Orthorhombic Mo2VN3 from first principles

This crystal was modelled from Mo2CrN3 (Cmc21; itself made from MoN by substitution) by replacing Cr by V.

We optimised the atoms and lattice with plane-wave PBEsol, keeping the symmetry. For comparison we relaxed it with the machine-learned potential MACE-MPA-0 and r2SCAN.

Computing times, on virtual CPUs of a shared Intel Xeon (Granite Rapids) server
Method | k-points | One run
PBEsol | 10×6×10 | 3.7 min on 1 CPU
r2SCAN | 10×6×10 | 2.4 min on 2 CPUs
MACE-MPA-0 | n/a | under 1 s on 1 CPU
One run is the wall time to compute the 12-atom cell from scratch, at fixed geometry with those k-points, plus any analysis of its bands, orbitals and charges, which differs between methods.

The density of states is a broadened average over interpolated bands, and can be 20% or more from the value at the Fermi level itself.

Property | Method and value
Formation energy (eV/atom) | PBEsol gives −0.823, MACE-MPA-0 gives −0.567, r2SCAN gives −0.741
Volume per atom (Å³) | PBEsol gives 9.36, MACE-MPA-0 gives 9.65, r2SCAN gives 9.54
Bulk modulus (GPa) | MACE-MPA-0 gives 346
Density of states within 0.4 eV of E_F (states/eV per atom) | PBEsol gives 0.47, r2SCAN gives 0.46

It has no band gap in PBEsol, and the states at the Fermi level are mainly Mo d and V d.

At 0 K, MACE-MPA-0 finds no imaginary vibration in a supercell of 24 atoms.

Orthorhombic, Cmc21 (No. 36), with a = 2.800 Å, b = 14.553 Å, c = 5.510 Å
N 4a (0, 0.4420, 0.262), 4a (0, 0.1136, 0.234), 4a (0, 0.2218, 0.754)
V 4a (0, 0.6691, 0.001)
Mo 4a (0, 0.0023, 0.499), 4a (0, 0.6662, 0.500)